Relaxed structures: Zr3Ti4N7

One point defect at a time was put into Zr3Ti4N7: N vacancy (site 4 of 4); Zr-on-Ti antisite (site 1 of 2); Ti vacancy (site 2 of 2). The perfect cell has 42 atoms. Its lattice was held, and the atoms relaxed.

A neutral N vacancy (site 4 of 4) in Zr3Ti4N7 (C2/m), 42-atom cell, relaxed in PBEsol:
{"group": "C2/m", "cell": {"a": 10.247, "b": 9.264, "c": 9.286, "beta": 95.79}, "sites": [["N", "4g", 0, 0.167, 0], ["N", "4i", 0.0723, 0, 0.2872], ["N", "4i", 0.1525, 0.5, 0.5728], ["N", "4i", 0.2065, 0, 0.8454], ["N", "8j", 0.0712, 0.3331, 0.2863], ["N", "8j", 0.1496, 0.1658, 0.5742], ["N", "8j", 0.208, 0.3331, 0.8461], ["Ti", "4i", 0.0765, 0.5, 0.7711], ["Ti", "4i", 0.2139, 0.5, 0.359], ["Ti", "8j", 0.0744, 0.1677, 0.7833], ["Ti", "8j", 0.2172, 0.1696, 0.3589], ["Zr", "2c", 0, 0, 0.5], ["Zr", "4h", 0, 0.3337, 0.5], ["Zr", "4i", 0.144, 0, 0.0753], ["Zr", "8j", 0.1463, 0.3313, 0.0764]]}

A neutral Zr-on-Ti antisite (site 1 of 2) in Zr3Ti4N7 (C2/m), 42-atom cell, relaxed in PBEsol:
42
Lattice="5.1236 -4.6322 -0.0013 -5.1236 -4.6322 0.0013 0.9339 0 -9.2389" pbc="T T T"
Zr 2.346 -6.178 -8.562
Zr -2.807 -4.632 -8.555
Zr 2.346 -3.086 -8.562
N -1.367 -6.212 -7.829
N 3.786 -4.632 -7.824
N -1.367 -3.052 -7.829
Ti -0.028 -7.753 -7.216
Zr 0.014 -4.632 -7.218
Ti -0.028 -1.512 -7.216
N 1.448 -6.226 -6.567
N -3.713 -4.632 -6.582
N 1.448 -3.039 -6.567
Ti -2.32 -6.195 -5.902
Ti 2.85 -4.632 -5.905
Ti -2.32 -3.069 -5.902
N -0.99 -7.72 -5.296
N -0.99 -1.544 -5.296
N -1.013 -4.632 -5.247
Zr 0.477 -6.188 -4.593
Zr -4.653 -4.632 -4.612
Zr 0.477 -3.077 -4.593
N 1.936 -7.725 -3.929
N 1.936 -4.632 -3.935
N 1.936 -1.539 -3.929
Ti 3.232 -6.173 -3.33
Ti -1.895 -4.632 -3.323
Ti 3.232 -3.092 -3.33
N -0.479 -6.179 -2.653
N 4.647 -4.632 -2.654
N -0.479 -3.085 -2.653
Ti 0.959 -7.724 -2.021
Ti 0.952 -4.632 -2.008
Ti 0.959 -1.54 -2.021
N 2.263 -6.173 -1.435
N -2.863 -4.632 -1.421
N 2.263 -3.091 -1.435
Zr -1.413 -6.184 -0.715
Zr 3.718 -4.632 -0.704
Zr -1.413 -3.08 -0.715
N 0.01 -4.632 -0.061
N -0.005 -7.719 -0.006
N -0.005 -1.546 -0.006

A neutral Ti vacancy (site 2 of 2) in Zr3Ti4N7 (C2/m), 42-atom cell, relaxed in PBEsol:
41
Lattice="5.1236 -4.6322 -0.0013 -5.1236 -4.6322 0.0013 0.9339 0 -9.2389" pbc="T T T"
N 0.916 -4.632 -9.212
Zr 2.325 -6.158 -8.484
Zr -2.808 -4.632 -8.536
Zr 2.325 -3.106 -8.484
N 3.812 -4.632 -7.911
N -1.353 -6.174 -7.81
N -1.353 -3.09 -7.81
Ti -0.115 -7.755 -7.178
Ti -0.002 -4.632 -7.213
Ti -0.115 -1.509 -7.178
N 1.31 -6.289 -6.625
N -3.736 -4.632 -6.597
N 1.31 -2.976 -6.625
Ti -2.281 -6.231 -5.898
Ti -2.281 -3.033 -5.898
N -0.949 -7.654 -5.283
N -0.985 -4.632 -5.307
N -0.949 -1.61 -5.283
Zr 5.531 -4.632 -4.667
Zr 0.557 -6.125 -4.62
Zr 0.557 -3.139 -4.62
N 1.938 -7.731 -3.951
N 1.938 -1.533 -3.951
N 1.946 -4.632 -3.838
Ti 3.254 -6.147 -3.376
Ti 3.254 -3.117 -3.376
Ti -1.872 -4.632 -3.33
N -0.459 -6.175 -2.661
N 4.677 -4.632 -2.676
N -0.459 -3.09 -2.661
Ti 0.982 -7.713 -2.047
Ti 0.982 -1.552 -2.047
Ti 0.946 -4.632 -1.942
N 2.269 -6.18 -1.409
N -2.852 -4.632 -1.423
N 2.269 -3.085 -1.409
Zr 3.728 -4.632 -0.751
Zr -1.406 -6.183 -0.692
Zr -1.406 -3.081 -0.692
N 0 -7.722 -0.008
N 0 -1.543 -0.008
